Relaxed structures: TiO2

Films of TiO2 with (110) faces were cut to different thicknesses. Each has the bulk's composition, and bare surfaces. The in-plane lattice was held at the bulk's, and all atoms relaxed.

The (110) surface of TiO2 (P42/mnm), 9.7 Å film, relaxed in PBEsol (GPAW):
18
Lattice="2.9466 0 0 0 6.5029 0 0 0 22.0398" pbc="T T F"
O 0 0 6.551
Ti 1.473 0 7.635
O 1.473 2.042 7.594
O 1.473 4.461 7.594
Ti 0 3.251 7.894
O 0 0 9.088
O 0 3.251 9.733
Ti 0 0 11.02
O 1.473 1.33 11.02
Ti 1.473 3.251 11.02
O 1.473 5.173 11.02
O 0 3.251 12.306
O 0 0 12.952
Ti 0 3.251 14.146
Ti 1.473 0 14.404
O 1.473 2.042 14.446
O 1.473 4.461 14.446
O 0 0 15.489
